Tetragonal CaPbAl4Te8 from first principles

This crystal was built from BaPbAl4Te8 (P422; itself made from BaAl2Te4 by substitution) by replacing Ba by Ca.

VASP relaxed the cell in PBE, with PBE PAW potentials (Al, Ca_sv, Te, Pb_d), a 450 eV cutoff, Gaussian smearing of 0.02 eV. That geometry also served for the hybrid HSE06@PBE (GPAW). A copy was also relaxed with the machine-learned potential PET-MAD-S 1.6.

Computing times, on virtual CPUs of a shared server
Method | k-points | One run
PBE (VASP) | 3×3×4 | not given
HSE06@PBE (GPAW) | 2×2×2 | 97 s on 4 CPUs
PET-MAD-S 1.6 | n/a | under 1 s on 1 CPU
One run is the wall time to compute the 14-atom cell from scratch, at fixed geometry with those k-points, plus any analysis of its bands, orbitals and charges, which differs between methods.

The HSE06@PBE k-mesh misses a band edge, which was reached by a step of 0.68 eV along the PBE bands. Spin-orbit coupling is left out of the properties listed below, though the crystal holds Pb and Te. In PBE, the conduction edge lies off the points of symmetry and was only roughly located, which at times puts the electron mass 10% or more off.

The crystal is tetragonal (P422). Its primitive cell in extended XYZ format, in Å:
14
Lattice="8.2153 0 0 0 8.2153 0 0 0 6.757" pbc="T T T"
Al 0 4.108 3.379
Al 4.108 0 3.379
Al 4.108 0 0
Al 0 4.108 0
Te 6.776 5.573 1.667
Te 1.439 2.642 1.667
Te 5.573 6.776 5.09
Te 1.439 5.573 5.09
Te 6.776 2.642 5.09
Te 2.642 1.439 5.09
Te 5.573 1.439 1.667
Te 2.642 6.776 1.667
Ca 0 0 0
Pb 4.108 4.108 0

At 0 K, PET-MAD-S 1.6 finds a vibration that is very soft or unstable.

Band gap (eV): PBE gives 1.38, HSE06@PBE gives 1.99
Formation energy (eV/atom): PBE gives −0.607, PET-MAD-S 1.6 gives −0.746
Volume per atom (Å³): PBE gives 32.57, PET-MAD-S 1.6 gives 32.27
Bulk modulus (GPa): PET-MAD-S 1.6 gives 28
Harmonic-mean electron mass (m_e): PBE gives 0.254

In PBE the gap is indirect; the valence edge is mainly Te p.